Relaxed structures: Ba2ZnO3

In Ba2ZnO3, one Zn atom in 4 was replaced by Mn or Ru. All runs used one cell of 24 atoms, in which the atoms and the lattice relaxed.

Mn substituting for Zn in Ba2ZnO3 (C2/c), 1 in 4, spin-polarized, relaxed in HSE06:
24
Lattice="-5.9018 0.0074 -0.0215 -2.9583 5.706 -0.0116 0.7594 0.0007 -12.53" pbc="T T T"
O -6.828 4.59 -12.109
Ba -3.655 4.521 -11.581
O -3.337 1.952 -10.876
Ba -0.749 2.35 -10.623
Zn -3.67 0.03 -10.488
O -5.329 0.074 -9.415
O -5.337 4.651 -9.419
Zn -1.086 0.023 -8.323
Ba -4.018 2.347 -8.192
O -1.43 1.942 -7.925
Ba -7.01 4.528 -7.235
O -3.853 4.582 -6.725
O -4.243 1.122 -5.86
Ba -1.078 1.186 -5.346
O -6.651 3.776 -4.638
Ba -4.069 3.344 -4.39
Zn -7.008 5.693 -4.247
O -2.776 1.123 -3.172
O -2.76 5.632 -3.156
Mn -4.461 5.671 -2.083
Ba -7.357 3.375 -1.928
O -4.768 3.716 -1.657
Ba -4.448 1.198 -0.942
O -1.288 1.14 -0.427

Mn substituting for Zn in Ba2ZnO3 (C2/c), 1 in 4, spin-polarized, relaxed in PBEsol:
24
Lattice="-5.784 0.0106 -0.0071 -2.9022 5.6632 -0.0087 0.7749 0.0098 -12.4571" pbc="T T T"
O -6.629 4.55 -12.031
Ba -3.566 4.495 -11.523
O -3.262 1.952 -10.804
Ba -0.693 2.327 -10.556
Zn -3.556 0.034 -10.422
O -5.208 4.58 -9.351
O -5.198 0.08 -9.344
Zn -1.055 0.031 -8.262
Ba -3.936 2.333 -8.141
O -1.361 1.947 -7.88
Ba -6.845 4.506 -7.176
O -3.793 4.554 -6.663
O -4.117 1.125 -5.814
Ba -1.06 1.187 -5.304
O -6.551 3.747 -4.587
Ba -3.962 3.345 -4.348
Zn -6.855 5.659 -4.203
O -2.698 1.155 -3.135
O -2.721 5.622 -3.118
Mn -4.405 5.62 -2.073
Ba -7.219 3.359 -1.903
O -4.608 3.702 -1.656
Ba -4.354 1.179 -0.932
O -1.285 1.113 -0.447

Mn substituting for Zn in Ba2ZnO3 (C2/c), 1 in 4, spin-polarized, relaxed in r2SCAN:
24
Lattice="-5.8469 0.0114 -0.0146 -2.9345 5.7155 -0.0101 0.7674 0.0045 -12.5868" pbc="T T T"
O -6.716 4.601 -12.149
Ba -3.625 4.533 -11.637
O -3.325 1.955 -10.912
Ba -0.72 2.349 -10.667
Zn -3.619 0.032 -10.529
O -5.278 4.657 -9.456
O -5.266 0.054 -9.449
Zn -1.068 0.025 -8.358
Ba -3.983 2.351 -8.228
O -1.374 1.946 -7.971
Ba -6.923 4.543 -7.259
O -3.847 4.597 -6.754
O -4.161 1.127 -5.874
Ba -1.08 1.193 -5.367
O -6.626 3.793 -4.637
Ba -4.016 3.365 -4.401
Zn -6.941 5.711 -4.257
O -2.743 1.137 -3.179
O -2.744 5.677 -3.168
Mn -4.437 5.678 -2.095
Ba -7.3 3.39 -1.931
O -4.673 3.731 -1.675
Ba -4.397 1.197 -0.941
O -1.304 1.135 -0.443

Ru substituting for Zn in Ba2ZnO3 (C2/c), 1 in 4, spin-polarized, relaxed in HSE06:
24
Lattice="-5.7725 0.0725 0.0394 -2.9574 5.7827 0.0274 0.8731 -0.0271 -12.6723" pbc="T T T"
O -6.52 4.689 -12.132
Ba -3.538 4.612 -11.666
O -3.295 2 -10.943
Ba -0.715 2.367 -10.722
Zn -3.478 0.055 -10.541
O -5.114 0.112 -9.445
O -5.207 4.703 -9.438
Zn -0.976 0.015 -8.403
Ba -3.909 2.38 -8.255
O -1.293 1.95 -8.023
Ba -6.805 4.625 -7.221
O -3.787 4.647 -6.765
O -3.953 1.123 -5.87
Ba -1.033 1.192 -5.402
O -6.476 3.89 -4.582
Ba -3.921 3.398 -4.471
Zn -6.786 5.802 -4.19
O -2.834 5.56 -3.391
O -2.623 1.332 -3.131
Ru -4.382 5.744 -2.067
Ba -7.276 3.529 -1.833
O -4.241 3.839 -1.485
Ba -4.335 1.259 -0.877
O -1.782 1.112 -0.413

Ru substituting for Zn in Ba2ZnO3 (C2/c), 1 in 4, spin-polarized, relaxed in PBEsol:
24
Lattice="-5.669 0.0661 0.0558 -2.8983 5.7474 0.0393 0.8943 -0.0339 -12.5636" pbc="T T T"
O -6.35 4.64 -12.006
Ba -3.435 4.567 -11.553
O -3.223 1.983 -10.844
Ba -0.654 2.326 -10.63
Zn -3.37 0.047 -10.445
O -4.999 0.11 -9.351
O -5.077 4.62 -9.339
Zn -0.95 0.01 -8.317
Ba -3.823 2.351 -8.167
O -1.229 1.939 -7.951
Ba -6.658 4.588 -7.13
O -3.718 4.612 -6.674
O -3.831 1.099 -5.793
Ba -0.985 1.188 -5.34
O -6.388 3.834 -4.534
Ba -3.821 3.377 -4.409
Zn -6.587 5.742 -4.101
O -2.759 5.528 -3.326
O -2.551 1.384 -3.064
Ru -4.313 5.712 -2.048
Ba -7.111 3.533 -1.784
O -4.183 3.829 -1.497
Ba -4.307 1.238 -0.883
O -1.755 1.099 -0.436

Ru substituting for Zn in Ba2ZnO3 (C2/c), 1 in 4, spin-polarized, relaxed in r2SCAN:
24
Lattice="-5.7386 0.0811 0.0451 -2.9485 5.7989 0.0321 0.8803 -0.0324 -12.6999" pbc="T T T"
O -6.466 4.705 -12.141
Ba -3.516 4.62 -11.685
O -3.296 1.999 -10.958
Ba -0.699 2.358 -10.748
Zn -3.442 0.056 -10.559
O -5.072 0.094 -9.456
O -5.171 4.711 -9.456
Zn -0.965 0.011 -8.418
Ba -3.889 2.383 -8.268
O -1.253 1.944 -8.045
Ba -6.759 4.642 -7.227
O -3.788 4.662 -6.774
O -3.908 1.124 -5.866
Ba -1.015 1.199 -5.412
O -6.47 3.911 -4.584
Ba -3.887 3.414 -4.468
Zn -6.724 5.821 -4.177
O -2.808 5.585 -3.379
O -2.61 1.366 -3.128
Ru -4.373 5.766 -2.077
Ba -7.213 3.558 -1.824
O -4.233 3.86 -1.504
Ba -4.348 1.262 -0.888
O -1.775 1.123 -0.428
